Relaxed structures: InGaS3

Films of InGaS3 with (11-20) faces were cut to different thicknesses. Each has the bulk's composition, and bare surfaces. The in-plane lattice was held at the bulk's, and all atoms relaxed.

The (11-20) surface of InGaS3 (R3c), 6.4 Å film, relaxed in PBEsol (Quantum ESPRESSO):
20
Lattice="9.2714 -0.0005 0 -0.5638 6.7288 0 0 0 18.7548" pbc="T T F"
S 2.2 3.316 6.546
S 8.078 1.119 6.687
S 5.19 5.583 6.78
In 5.826 1.273 7.886
Ga 3.474 4.543 7.866
In 0.929 1.781 8.028
Ga 7.31 5.865 8.007
S 0.304 5.844 8.348
S 3.542 0.791 8.687
S 6.686 3.526 8.827
S 6.968 0.162 9.928
S 3.26 4.155 10.068
S 0.586 2.479 10.407
Ga 7.592 2.501 10.748
In 0.647 5.145 10.727
Ga 3.756 1.179 10.889
In 5.544 4.637 10.869
S 5.472 2.219 11.975
S 7.797 4.484 12.068
S 1.918 6.681 12.209

The (11-20) surface of InGaS3 (R3c), 12.7 Å film, relaxed in PBEsol (Quantum ESPRESSO):
40
Lattice="9.2714 -0.0005 0 -0.5638 6.7288 0 0 0 25.1164" pbc="T T F"
S 3.696 6.122 6.015
S 1.669 3.024 6.268
S 7.712 0.557 6.46
Ga 2.287 4.914 7.23
In 9.025 2.368 7.529
S 6.905 3.733 7.467
In 5.464 0.313 7.878
Ga 7.801 5.767 8.004
S 0.672 5.943 8.561
S 3.895 1.792 9.188
S 3.431 5.065 9.355
In 5.537 3.808 9.563
S 6.44 6.319 9.763
S 0.505 2.092 9.939
In 1.463 4.415 10.633
Ga 4.092 1.475 11.421
Ga 8.22 2.386 11.536
S 8.501 4.69 11.677
S 5.986 2.755 11.813
S 2.483 6.473 12.517
S 2.764 3.108 12.599
S 5.704 6.12 13.303
S 8.783 1.326 13.439
Ga 7.938 5.75 13.581
Ga 3.81 4.84 13.695
In 1.745 1.05 14.484
S 0.223 5.456 15.177
S 6.722 2.954 15.354
In 5.819 0.443 15.553
S 3.713 1.701 15.761
S 3.613 5.156 15.929
S 0.954 2.579 16.555
Ga 8.083 2.403 17.112
In 5.182 3.677 17.238
S 7.187 0.369 17.649
In 8.743 5.733 17.588
Ga 2.569 1.55 17.886
S 7.43 3.922 18.656
S 1.387 6.388 18.849
S 3.978 2.757 19.101
